Relaxed structures: In2Te3

A uniaxial stress strained In2Te3 along [0001]. Positive strain is tensile. The atoms and the rest of the lattice relaxed, so that the only stress is the imposed one.

In2Te3 (R-3m), -2.4% uniaxial strain along [0001], relaxed in r2SCAN+D3(BJ) (our DFT code):
{"group": "R-3m", "cell": {"a": 4.287, "c": 28.704}, "sites": [["In", "6c", 0, 0, 0.4005], ["Te", "3a", 0, 0, 0], ["Te", "6c", 0, 0, 0.2148]]}

In2Te3 (R-3m), -2.4% uniaxial strain along [0001], relaxed in rVV10 (our DFT code):
{"group": "R-3m", "cell": {"a": 4.42, "c": 28.264}, "sites": [["In", "6c", 0, 0, 0.4017], ["Te", "3a", 0, 0, 0], ["Te", "6c", 0, 0, 0.2115]]}

In2Te3 (R-3m), -2.4% uniaxial strain along [0001], relaxed in HSE06+D3(BJ) (our DFT code):
{"group": "R-3m", "cell": {"a": 4.237, "c": 27.612}, "sites": [["In", "6c", 0, 0, 0.4016], ["Te", "3a", 0, 0, 0], ["Te", "6c", 0, 0, 0.2122]]}

In2Te3 (R-3m), -1.2% uniaxial strain along [0001], relaxed in r2SCAN+D3(BJ) (our DFT code):
{"group": "R-3m", "cell": {"a": 4.276, "c": 29.057}, "sites": [["In", "6c", 0, 0, 0.4002], ["Te", "3a", 0, 0, 0], ["Te", "6c", 0, 0, 0.2155]]}

In2Te3 (R-3m), -1.2% uniaxial strain along [0001], relaxed in rVV10 (our DFT code):
{"group": "R-3m", "cell": {"a": 4.404, "c": 28.612}, "sites": [["In", "6c", 0, 0, 0.4015], ["Te", "3a", 0, 0, 0], ["Te", "6c", 0, 0, 0.212]]}

In2Te3 (R-3m), -1.2% uniaxial strain along [0001], relaxed in HSE06+D3(BJ) (our DFT code):
{"group": "R-3m", "cell": {"a": 4.223, "c": 27.951}, "sites": [["In", "6c", 0, 0, 0.4014], ["Te", "3a", 0, 0, 0], ["Te", "6c", 0, 0, 0.2127]]}

In2Te3 (R-3m), +1.2% uniaxial strain along [0001], relaxed in r2SCAN+D3(BJ) (our DFT code):
{"group": "R-3m", "cell": {"a": 4.257, "c": 29.763}, "sites": [["In", "6c", 0, 0, 0.3994], ["Te", "3a", 0, 0, 0], ["Te", "6c", 0, 0, 0.2171]]}

In2Te3 (R-3m), +1.2% uniaxial strain along [0001], relaxed in rVV10 (our DFT code):
{"group": "R-3m", "cell": {"a": 4.376, "c": 29.307}, "sites": [["In", "6c", 0, 0, 0.401], ["Te", "3a", 0, 0, 0], ["Te", "6c", 0, 0, 0.2131]]}

In2Te3 (R-3m), +1.2% uniaxial strain along [0001], relaxed in HSE06+D3(BJ) (our DFT code):
{"group": "R-3m", "cell": {"a": 4.199, "c": 28.63}, "sites": [["In", "6c", 0, 0, 0.4008], ["Te", "3a", 0, 0, 0], ["Te", "6c", 0, 0, 0.2139]]}

In2Te3 (R-3m), +2.4% uniaxial strain along [0001], relaxed in r2SCAN+D3(BJ) (our DFT code):
{"group": "R-3m", "cell": {"a": 4.25, "c": 30.116}, "sites": [["In", "6c", 0, 0, 0.399], ["Te", "3a", 0, 0, 0], ["Te", "6c", 0, 0, 0.218]]}

In2Te3 (R-3m), +2.4% uniaxial strain along [0001], relaxed in rVV10 (our DFT code):
{"group": "R-3m", "cell": {"a": 4.363, "c": 29.654}, "sites": [["In", "6c", 0, 0, 0.4007], ["Te", "3a", 0, 0, 0], ["Te", "6c", 0, 0, 0.2138]]}

In2Te3 (R-3m), +2.4% uniaxial strain along [0001], relaxed in HSE06+D3(BJ) (our DFT code):
{"group": "R-3m", "cell": {"a": 4.188, "c": 28.97}, "sites": [["In", "6c", 0, 0, 0.4004], ["Te", "3a", 0, 0, 0], ["Te", "6c", 0, 0, 0.2145]]}

In2Te3 (R-3m), +2.4% uniaxial strain along [0001], relaxed in LDA (CP2K):
{"group": "R-3m", "cell": {"a": 4.23, "c": 28.749}, "sites": [["In", "6c", 0, 0, 0.4002], ["Te", "3a", 0, 0, 0], ["Te", "6c", 0, 0, 0.2136]]}

In2Te3 (R-3m), +2.4% uniaxial strain along [0001], other dimensions held, relaxed in r2SCAN+D3(BJ) (our DFT code):
{"group": "R-3m", "cell": {"a": 4.266, "c": 30.116}, "sites": [["In", "6c", 0, 0, 0.399], ["Te", "3a", 0, 0, 0], ["Te", "6c", 0, 0, 0.2183]]}

In2Te3 (R-3m), +2.4% uniaxial strain along [0001], other dimensions held, relaxed in rVV10 (our DFT code):
{"group": "R-3m", "cell": {"a": 4.389, "c": 29.654}, "sites": [["In", "6c", 0, 0, 0.4008], ["Te", "3a", 0, 0, 0], ["Te", "6c", 0, 0, 0.214]]}

In2Te3 (R-3m), +2.4% uniaxial strain along [0001], other dimensions held, relaxed in HSE06+D3(BJ) (our DFT code):
{"group": "R-3m", "cell": {"a": 4.211, "c": 28.97}, "sites": [["In", "6c", 0, 0, 0.4004], ["Te", "3a", 0, 0, 0], ["Te", "6c", 0, 0, 0.2148]]}
